Crystal record: Ba9Te2SeC9 (P-62m)

Ba9Te2SeC9 was built from Ca3SeC3 (P-6m2) by replacing 66.7% of the Se by Te in an ordered pattern, then replacing Ca by Ba.

How was it computed?
VASP relaxed the cell in r2SCAN, with PBE PAW potentials (C, Se, Te, Ba_sv_GW), a 520 eV cutoff, Gaussian smearing of 0.1 eV. That geometry also served for the hybrid HSE06 (VASP).

Computing times, on virtual CPUs of a shared AMD EPYC server
Method | k-points | One run
r2SCAN (VASP) | 4×4×2 | not given
r2SCAN (GPAW) | 4×4×2 | 18 min on 8 CPUs
SCAN+rVV10 (VASP) | 4×4×2 | not given
rSCAN (VASP) | 4×4×2 | not given
DD-PBE0 (VASP) | 2×2×1 | not given
HSE06 (VASP) | 2×2×1 | not given
One run is the wall time to compute the 21-atom cell from scratch, at fixed geometry with those k-points, plus any analysis of its bands, orbitals and charges, which differs between methods. One run of DD-PBE0 (VASP) leaves out the run for its permittivity.

Spin-orbit coupling is left out of the properties listed below, though the crystal holds Te. The formation energy's elemental references include diamond-cubic C.

Where are the atoms?
The crystal is hexagonal (P-62m). Its primitive cell in POSCAR format:
Ba9Te2SeC9
1.0
0 8.1434 0
-7.0524 -4.0717 0
0 0 10.2902
C Ba Te Se
9 9 2 1
Direct
0.9987 0.6654 0
0.3346 0.3333 0
0.6667 0.0013 0
0.9976 0.6643 0.1298
0.3357 0.3333 0.1298
0.6667 0.0024 0.1298
0.9976 0.6643 0.8702
0.3357 0.3333 0.8702
0.6667 0.0024 0.8702
0 0 0
0.3333 0.6667 0
0.6667 0.3333 0
0.3448 0.0115 0.2941
0.6667 0.6552 0.2941
0.9885 0.3333 0.2941
0.3448 0.0115 0.7059
0.6667 0.6552 0.7059
0.9885 0.3333 0.7059
0 0 0.5
0.3333 0.6667 0.5
0.6667 0.3333 0.5

What is known of its stability?
At 0 K, the machine-learned potential SevenNet-l3i5 finds no imaginary vibration at the zone centre.

What does the calculation predict?
Property | r2SCAN | HSE06
Band gap (eV) | 0.93 | 1.43
Formation energy (eV/atom) | −0.686 | n/a
Volume per atom (Å³) | 28.14 | n/a
Harmonic-mean electron mass (m_e) | 1.241 | n/a

In r2SCAN the gap is indirect; the valence edge is mainly C p; the conduction edge is mainly Ba d. PBEsol in the program VASP disagrees on the formation energy, giving −0.448 eV/atom.